Relaxed structures: CoRh2S4

In CoRh2S4, a fraction x of the S atoms was replaced by Se. Every composition used one cell of 14 atoms with 8 of these sites, and the atoms and the lattice relaxed.

CoRh2S4 (Fd-3m), relaxed in r2SCAN:
{"group": "Fd-3m", "origin": 2, "cell": {"a": 9.604}, "sites": [["Co", "8a", 0.125, 0.125, 0.125], ["Rh", "16d", 0, 0, 0.5], ["S", "32e", 0.0026, 0.0026, 0.7474]]}

CoRh2SeS3 (R-3m), relaxed in PBEsol:
{"group": "R-3m", "cell": {"a": 6.783, "c": 16.85}, "sites": [["Co", "6c", 0, 0, 0.1152], ["Rh", "3b", 0, 0, 0.5], ["Rh", "9e", 0, 0.5, 0], ["S", "18h", 0.0116, 0.5058, 0.2524], ["Se", "6c", 0, 0, 0.2459]]}

CoRh2Se2S2 (Imma), relaxed in PBEsol:
{"group": "Imma", "cell": {"a": 6.836, "b": 6.955, "c": 9.789}, "sites": [["Co", "4e", 0, 0.25, 0.6051], ["Rh", "4a", 0, 0, 0], ["Rh", "4c", 0.25, 0.25, 0.25], ["S", "8i", 0.2376, 0.25, 0.0089], ["Se", "8h", 0, 0.003, 0.7476]]}

CoRh2Se3S (R-3m), relaxed in PBEsol:
{"group": "R-3m", "cell": {"a": 7.02, "c": 17.004}, "sites": [["Co", "6c", 0, 0, 0.1352], ["Rh", "3b", 0, 0, 0.5], ["Rh", "9e", 0, 0.5, 0], ["S", "6c", 0, 0, 0.2595], ["Se", "18h", 0.0024, 0.5012, 0.2494]]}

CoRh2Se4 (Fd-3m), relaxed in PBEsol:
{"group": "Fd-3m", "origin": 2, "cell": {"a": 10.018}, "sites": [["Co", "8a", 0.125, 0.125, 0.125], ["Rh", "16d", 0, 0, 0.5], ["Se", "32e", 0.003, 0.003, 0.747]]}
